Relaxed structures: Ti2Al5

One point defect at a time was put into Ti2Al5: Al vacancy (site 1 of 3); Al-on-Ti antisite; N interstitial. The perfect cell has 28 atoms. Its lattice was held, and the atoms relaxed.

Ti2Al5 (P-1), relaxed in r2SCAN:
{"group": "P-1", "cell": {"a": 2.89, "b": 6.255, "c": 6.996, "alpha": 68.61, "beta": 90.0, "gamma": 76.64}, "sites": [["Al", "1a", 0, 0, 0], ["Al", "2i", 0.1444, 0.7107, 0.4271], ["Al", "2i", 0.4231, 0.1527, 0.2919], ["Ti", "2i", 0.2865, 0.4279, 0.8629]]}

Ti2Al5 (P-1), relaxed in PBEsol:
{"group": "P-1", "cell": {"a": 2.874, "b": 6.279, "c": 6.983, "alpha": 68.38, "beta": 90.0, "gamma": 76.77}, "sites": [["Al", "1a", 0, 0, 0], ["Al", "2i", 0.1444, 0.7104, 0.425], ["Al", "2i", 0.422, 0.1553, 0.2921], ["Ti", "2i", 0.2864, 0.4278, 0.8649]]}

A neutral Al vacancy (site 1 of 3) in Ti2Al5 (P-1), 28-atom cell, relaxed in r2SCAN:
27
Lattice="-6.0855 4.3357 0.0279 -2.5924 -2.8905 6.4976 3.4931 4.3357 6.4697" pbc="T T T"
Ti -3.863 2.877 0.933
Al -1.679 1.471 1.883
Al -5.426 4.34 2.795
Al -3.225 0 3.716
Al -3.271 2.876 3.746
Al -3.203 5.784 3.715
Al -0.909 1.455 4.6
Al -7.02 2.928 4.638
Al -0.907 4.315 4.598
Ti -4.891 1.431 5.614
Ti 1.266 2.906 5.586
Ti -4.835 4.358 5.621
Al -2.576 -2.867 6.468
Al -2.597 0.007 6.479
Al -2.616 2.861 6.509
Al -2.576 5.78 6.47
Ti -0.317 1.449 7.358
Ti -6.418 2.927 7.433
Ti -0.346 4.308 7.384
Al -4.292 1.42 8.387
Al 1.859 2.931 8.356
Al -4.232 4.296 8.405
Al -1.949 0.009 9.262
Al -1.949 2.867 9.275
Al -1.979 5.79 9.296
Al -3.538 4.315 11.107
Ti -1.339 2.874 12.081

A neutral Al vacancy (site 1 of 3) in Ti2Al5 (P-1), 28-atom cell, relaxed in PBEsol:
27
Lattice="-6.112 4.3114 0.0325 -2.6087 -2.8743 6.4775 3.5032 4.3114 6.4449" pbc="T T T"
Ti -3.867 2.864 0.914
Al -1.707 1.454 1.882
Al -5.442 4.32 2.768
Al -3.249 -0.03 3.729
Al -3.291 2.86 3.743
Al -3.228 5.783 3.72
Al -0.906 1.439 4.573
Al -7.026 2.908 4.628
Al -0.911 4.294 4.586
Ti -4.907 1.421 5.608
Ti 1.242 2.887 5.592
Ti -4.857 4.341 5.613
Al -2.62 -0.006 6.463
Al -2.635 2.854 6.492
Al -2.593 5.759 6.453
Ti -0.333 1.437 7.302
Ti -6.444 2.913 7.396
Ti -0.357 4.284 7.355
Al 1.826 2.902 8.342
Al -4.331 1.418 8.367
Al -4.283 4.29 8.385
Al -1.938 0.022 9.228
Al -1.942 2.84 9.239
Al -1.978 5.757 9.249
Al -3.536 4.295 11.067
Ti -1.372 2.847 12.062
Al 0.91 1.453 12.878

A neutral Al-on-Ti antisite in Ti2Al5 (P-1), 28-atom cell, relaxed in r2SCAN:
28
Lattice="-6.0855 4.3357 0.0279 -2.5924 -2.8905 6.4976 3.4931 4.3357 6.4697" pbc="T T T"
Ti -3.821 2.892 0.896
Al -1.695 1.429 1.894
Al -5.409 4.335 2.775
Al -3.273 -0.021 3.738
Al -3.243 2.895 3.711
Al -3.253 5.793 3.731
Al -0.904 1.419 4.558
Al -6.993 2.903 4.639
Al -0.947 4.33 4.617
Ti -4.811 1.463 5.623
Ti 1.231 2.892 5.565
Ti -4.837 4.352 5.595
Al -2.611 -0.008 6.497
Al -8.656 1.435 6.523
Al -2.603 2.882 6.5
Al -2.596 5.806 6.512
Al -0.325 1.442 7.387
Ti -6.427 2.924 7.418
Ti -0.383 4.315 7.398
Al -4.272 1.45 8.398
Al 1.825 2.907 8.363
Al -4.243 4.344 8.386
Al -1.948 -0.017 9.276
Al -1.959 2.899 9.286
Al -1.939 5.799 9.255
Al 0.267 1.442 10.229
Al -3.486 4.342 11.108
Ti -1.364 2.841 12.085

A neutral Al-on-Ti antisite in Ti2Al5 (P-1), 28-atom cell, relaxed in PBEsol:
28
Lattice="-6.112 4.3114 0.0325 -2.6087 -2.8743 6.4775 3.5032 4.3114 6.4449" pbc="T T T"
Ti -3.837 2.878 0.887
Al -1.728 1.418 1.89
Al -5.427 4.311 2.756
Al -3.3 -0.021 3.74
Al -3.268 2.879 3.714
Al -3.273 5.761 3.73
Al -0.893 1.412 4.537
Al -7.006 2.887 4.628
Al -0.939 4.304 4.6
Ti -4.839 1.455 5.619
Ti 1.233 2.885 5.552
Ti -4.863 4.324 5.584
Al -2.632 -0.02 6.476
Al -8.697 1.433 6.511
Al -2.627 2.871 6.478
Al -2.617 5.774 6.49
Al -0.333 1.435 7.347
Ti -6.448 2.905 7.384
Ti -0.393 4.29 7.361
Al 1.814 2.895 8.336
Al -4.307 1.436 8.373
Al -4.283 4.321 8.368
Al -1.954 -0.019 9.233
Al -1.97 2.884 9.249
Al -1.946 5.768 9.215
Al 0.258 1.436 10.212
Al -3.494 4.321 11.075
Ti -1.387 2.822 12.057

A neutral N interstitial in Ti2Al5 (P-1), 28-atom cell, relaxed in r2SCAN:
29
Lattice="-6.0855 4.3357 0.0279 -2.5924 -2.8905 6.4976 3.4931 4.3357 6.4697" pbc="T T T"
Ti -3.824 2.875 0.955
Al -1.689 1.416 1.961
Al -5.433 4.307 2.837
Al -3.318 -0.016 3.726
Al -3.251 2.861 3.775
Al -3.247 5.781 3.77
Al -0.908 1.466 4.626
Al -0.906 4.337 4.632
Al -6.991 2.85 4.656
Ti 1.264 2.874 5.617
Ti -4.867 4.333 5.644
Ti -4.817 1.438 5.66
N -0.885 -0.01 5.963
Al -2.587 5.763 6.526
Al -2.713 -0.019 6.577
Al -2.632 2.931 6.553
Al -2.625 8.623 6.556
Ti -0.389 1.441 7.398
Ti -6.465 2.881 7.439
Ti -0.339 4.322 7.389
Al 1.789 2.871 8.419
Al -4.297 4.342 8.44
Al -4.282 1.448 8.452
Al -1.922 0.007 9.335
Al -1.956 2.891 9.283
Al -1.942 5.764 9.279
Al 0.244 1.452 10.244
Al -3.494 4.322 11.137
Ti -1.339 2.872 12.12

A neutral N interstitial in Ti2Al5 (P-1), 28-atom cell, relaxed in PBEsol:
29
Lattice="-6.112 4.3114 0.0325 -2.6087 -2.8743 6.4775 3.5032 4.3114 6.4449" pbc="T T T"
Ti -3.833 2.857 0.944
Al -1.714 1.404 1.957
Al -5.457 4.279 2.822
Al -3.332 -0.015 3.738
Al -3.274 2.849 3.775
Al -3.275 5.749 3.77
Al -0.903 1.465 4.602
Al -7.012 2.825 4.639
Al -0.898 4.319 4.615
Ti 1.254 2.861 5.611
Ti -4.898 4.307 5.632
Ti -4.846 1.432 5.655
N -0.869 -0.009 5.952
Al -2.645 2.915 6.53
Al -2.607 5.734 6.503
Al -2.637 8.57 6.532
Al -2.723 -0.016 6.557
Ti -0.406 1.439 7.369
Ti -6.508 2.856 7.413
Ti -0.346 4.302 7.357
Al -4.323 1.445 8.428
Al 1.771 2.852 8.385
Al -4.336 4.317 8.41
Al -1.962 2.878 9.244
Al -1.948 5.731 9.234
Al -1.935 0.008 9.294
Al 0.229 1.438 10.22
Al -3.498 4.294 11.099
Ti -1.356 2.854 12.093
